Relaxed structures: SiO2

A uniaxial stress strained SiO2 along [100]. Positive strain is tensile. The atoms and the rest of the lattice relaxed, so that the only stress is the imposed one.

SiO2 (P41212), -1.2% uniaxial strain along [100], relaxed in PBEsol (VASP):
{"group": "P2_12_12_1", "cell": {"a": 4.986, "b": 5.047, "c": 7.02}, "sites": [["O", "4a", 0.0072, 0.5976, 0.6983], ["O", "4a", 0.1397, 0.7359, 0.0559], ["Si", "4a", 0.0521, 0.2963, 0.6255]]}

SiO2 (P41212), -1.2% uniaxial strain along [100], relaxed in r2SCAN (VASP):
{"group": "P2_12_12_1", "cell": {"a": 4.931, "b": 4.994, "c": 6.915}, "sites": [["O", "4a", 0.0106, 0.606, 0.6949], ["O", "4a", 0.1317, 0.736, 0.0594], ["Si", "4a", 0.0569, 0.3012, 0.6255]]}

SiO2 (P41212), +1.2% uniaxial strain along [100], relaxed in PBEsol (VASP):
{"group": "P2_12_12_1", "cell": {"a": 5.048, "b": 5.107, "c": 7.058}, "sites": [["O", "4a", 0.0079, 0.5868, 0.2036], ["O", "4a", 0.151, 0.7405, 0.5517], ["Si", "4a", 0.0467, 0.2911, 0.1254]]}

SiO2 (P41212), +1.2% uniaxial strain along [100], relaxed in r2SCAN (VASP):
{"group": "P2_12_12_1", "cell": {"a": 4.99, "b": 5.051, "c": 6.95}, "sites": [["O", "4a", 0.0093, 0.5963, 0.1992], ["O", "4a", 0.1421, 0.7383, 0.5555], ["Si", "4a", 0.0519, 0.2965, 0.1255]]}

SiO2 (P41212), +2.4% uniaxial strain along [100], relaxed in PBEsol (VASP):
{"group": "P2_12_12_1", "cell": {"a": 5.048, "b": 5.167, "c": 7.076}, "sites": [["O", "4a", 0.0063, 0.574, 0.2095], ["O", "4a", 0.1506, 0.7412, 0.5519], ["Si", "4a", 0.0468, 0.2852, 0.1258]]}

SiO2 (P41212), +2.4% uniaxial strain along [100], relaxed in r2SCAN (VASP):
{"group": "P2_12_12_1", "cell": {"a": 4.989, "b": 5.111, "c": 6.97}, "sites": [["O", "4a", 0.0084, 0.5843, 0.2046], ["O", "4a", 0.1417, 0.7397, 0.5558], ["Si", "4a", 0.0519, 0.2908, 0.126]]}

SiO2 (P41212), +2.4% uniaxial strain along [100], other dimensions held, relaxed in PBEsol (VASP):
{"group": "P2_12_12_1", "cell": {"a": 5.046, "b": 5.167, "c": 7.036}, "sites": [["O", "4a", 0.007, 0.5763, 0.2081], ["O", "4a", 0.1487, 0.741, 0.5532], ["Si", "4a", 0.0479, 0.2864, 0.1259]]}

SiO2 (P41212), +2.4% uniaxial strain along [100], other dimensions held, relaxed in r2SCAN (VASP):
{"group": "P2_12_12_1", "cell": {"a": 4.991, "b": 5.111, "c": 6.933}, "sites": [["O", "4a", 0.0086, 0.586, 0.2034], ["O", "4a", 0.1405, 0.7393, 0.5568], ["Si", "4a", 0.0526, 0.2917, 0.126]]}
